Monoclinic Ga3Al2N3P2 from first principles

Ga3Al2N3P2 was modelled from In3Al2N3P2 (Cm; itself made from InN by substitution) by replacing In by Ga.

The geometry is from r2SCAN (VASP, 520 eV cutoff) under symmetry constraints. Single-point runs followed with the hybrid HSE06 (VASP). Values from PBEsol (VASP) and the machine-learned potential PET-OMat-S follow a separate relaxation.

Computing times, on virtual CPUs of a shared Intel Xeon server
Method | k-points | One run
r2SCAN (VASP) | 8×6×8 | 3.9 min on 4 CPUs
PBEsol (VASP) | 8×6×8 | 3.2 min on 2 CPUs
HSE06 (VASP) | 5×4×5 | 35 min on 16 CPUs
PET-OMat-S | n/a | under 1 s on 1 CPU
One run is the wall time to compute the 10-atom cell from scratch, at fixed geometry with those k-points, plus any analysis of its bands, orbitals and charges, which differs between methods.

The formation energy's elemental references include orthorhombic P.

The crystal is monoclinic (Cm). Its primitive cell in POSCAR format:
Ga3Al2N3P2
1.0
0 3.4252 0
-1.2911 0 4.6528
7.598 -1.7126 4.7002
N Al P Ga
3 2 2 3
Direct
0.4978 0.2692 0.9955
0.6974 0.0516 0.3948
0.9036 0.8408 0.8071
0.5991 0.3371 0.1982
0.4164 0.6253 0.8328
0.0935 0.655 0.187
0.3081 0.4444 0.6162
0.9855 0.0519 0.971
0.1997 0.8281 0.3994
0.799 0.1467 0.5979

At 0 K, PET-OMat-S finds no imaginary vibration in a supercell of 80 atoms.

Band gap (eV): r2SCAN gives 0.56, HSE06 gives 1.07, PBEsol gives 0.10
Formation energy (eV/atom): r2SCAN gives −0.673, PBEsol gives −0.579, PET-OMat-S gives −0.542
Volume per atom (Å³): r2SCAN gives 14.19, PBEsol gives 14.13, PET-OMat-S gives 14.54
Bulk modulus (GPa): PET-OMat-S gives 118
Harmonic-mean electron mass (m_e): r2SCAN gives 0.209
Harmonic-mean hole mass (m_e): r2SCAN gives 0.41

In r2SCAN the gap is indirect; the valence edge is mainly P p; the conduction edge is mainly Ga s and N s.